Relaxed structures: Cu2CoSnSe4

Biaxial strain was applied to Cu2CoSnSe4 in the (001) plane. Positive strain is tensile. Indices refer to the conventional cell of the ordered crystal (C2). On the tetragonal axes of the simpler crystal in which Co and Sn aren't told apart, (001) is of the type {110}. The atoms and the rest of the lattice relaxed, so that the only stress is the imposed one.

Cu2CoSnSe4 (C2), spin-polarized, relaxed in PBE (VASP):
{"group": "C2", "cell": {"a": 8.056, "b": 11.414, "c": 5.689, "beta": 134.85}, "sites": [["Co", "2a", 0, 0.5006, 0], ["Cu", "2a", 0, 0.9993, 0], ["Cu", "2b", 0, 0.7495, 0.5], ["Se", "4c", 0.2312, 0.6156, 0.494], ["Se", "4c", 0.238, 0.8846, 0.9676], ["Sn", "2b", 0, 0.2501, 0.5]]}

Cu2CoSnSe4 (C2), +1% biaxial strain in the (001) plane, spin-polarized, relaxed in PBE (VASP):
{"group": "C2", "cell": {"a": 7.999, "b": 11.528, "c": 5.692, "beta": 134.38}, "sites": [["Co", "2a", 0, 0.5, 0], ["Cu", "2a", 0, 0.0018, 0], ["Cu", "2b", 0, 0.2512, 0.5], ["Se", "4c", 0.2315, 0.3834, 0.9687], ["Se", "4c", 0.2384, 0.1148, 0.5089], ["Sn", "2b", 0, 0.7506, 0.5]]}

Cu2CoSnSe4 (C2), +2% biaxial strain in the (001) plane, spin-polarized, relaxed in PBE (VASP):
{"group": "C2", "cell": {"a": 7.936, "b": 11.642, "c": 5.697, "beta": 133.85}, "sites": [["Co", "2a", 0, 0.5004, 0], ["Cu", "2a", 0, 0.0028, 0], ["Cu", "2b", 0, 0.2519, 0.5], ["Se", "4c", 0.2317, 0.3826, 0.9688], ["Se", "4c", 0.2387, 0.1142, 0.5095], ["Sn", "2b", 0, 0.7512, 0.5]]}

Cu2CoSnSe4 (C2), +3% biaxial strain in the (001) plane, spin-polarized, relaxed in PBE (VASP):
{"group": "C2", "cell": {"a": 7.872, "b": 11.756, "c": 5.702, "beta": 133.31}, "sites": [["Co", "2a", 0, 0.5007, 0], ["Cu", "2a", 0, 0.0038, 0], ["Cu", "2b", 0, 0.2528, 0.5], ["Se", "4c", 0.2319, 0.3818, 0.9689], ["Se", "4c", 0.239, 0.1137, 0.5101], ["Sn", "2b", 0, 0.7518, 0.5]]}

Cu2CoSnSe4 (C2), +3% biaxial strain in the (001) plane, other dimensions held, spin-polarized, relaxed in PBE (VASP):
{"group": "C2", "cell": {"a": 8.066, "b": 11.756, "c": 5.774, "beta": 134.07}, "sites": [["Co", "2a", 0, 0.5002, 0], ["Cu", "2a", 0, 0.0021, 0], ["Cu", "2b", 0, 0.2516, 0.5], ["Se", "4c", 0.2321, 0.3828, 0.9704], ["Se", "4c", 0.2396, 0.1148, 0.5097], ["Sn", "2b", 0, 0.7509, 0.5]]}
